Sr2ThCu2S5 (C2/m)

The starting structure is a calculated one, made by putting other elements into a structure from the Materials Project or the Crystallography Open Database and relaxing it with the learned potential PET-OMat.

Structure relaxed by HSE06 in a DFT program. Relaxed separately: r2SCAN and the hybrid HISS+SOC.

Computing times, on virtual CPUs of a shared AMD EPYC server
Method | k-points | One run
HSE06 | 6×6×3 | 2 min on 4 CPUs
r2SCAN | 6×6×3 | 76 s on 1 CPU
r2SCAN+D4 | 6×6×3 | 47 s on 1 CPU
HISS+SOC | 4×4×2 | 5.1 min on 4 CPUs
One run is the wall time to compute the 10-atom cell from scratch, at fixed geometry with those k-points, plus any analysis of its bands, orbitals and charges, which differs between methods. Semilocal runs correct the energies, forces and stresses of HISS+SOC for a coarse k-mesh, and a single run's time leaves them out.

The formation energy's elemental references include the S8 molecule. HISS is a doubly range-separated hybrid on PBE, with exact exchange only at middle range.

data_Sr2ThCu2S5
_symmetry_space_group_name_H-M 'C2/m'
_symmetry_Int_Tables_number 12
_cell_length_a 13.099
_cell_length_b 4.045
_cell_length_c 9.397
_cell_angle_alpha 90
_cell_angle_beta 114.59
_cell_angle_gamma 90
loop_
_atom_site_label
_atom_site_fract_x
_atom_site_fract_y
_atom_site_fract_z
S1 0 0.5 0.5
S2 0.1582 0 0.3079
S3 0.3851 0 0.0781
Cu1 0.5605 0 0.3005
Sr1 0.1681 0 0.6814
Th1 0 0 0

Sr has 4 S at 2.95 to 3.01 Å.

At 0 K, HSE06 finds no imaginary vibration at the zone centre.

Band gap (eV): HSE06 gives 1.91, r2SCAN gives 1.16, HISS+SOC gives 2.20
Formation energy (eV/atom): HSE06 gives −1.721, r2SCAN gives −1.789
Volume per atom (Å³): HSE06 gives 22.64, r2SCAN gives 22.46, HISS+SOC gives 22.57
Harmonic-mean electron mass (m_e): r2SCAN gives 0.607, HISS+SOC gives 0.552
Harmonic-mean hole mass (m_e): r2SCAN gives 0.75, HISS+SOC gives 1.05

In HSE06 the gap is indirect.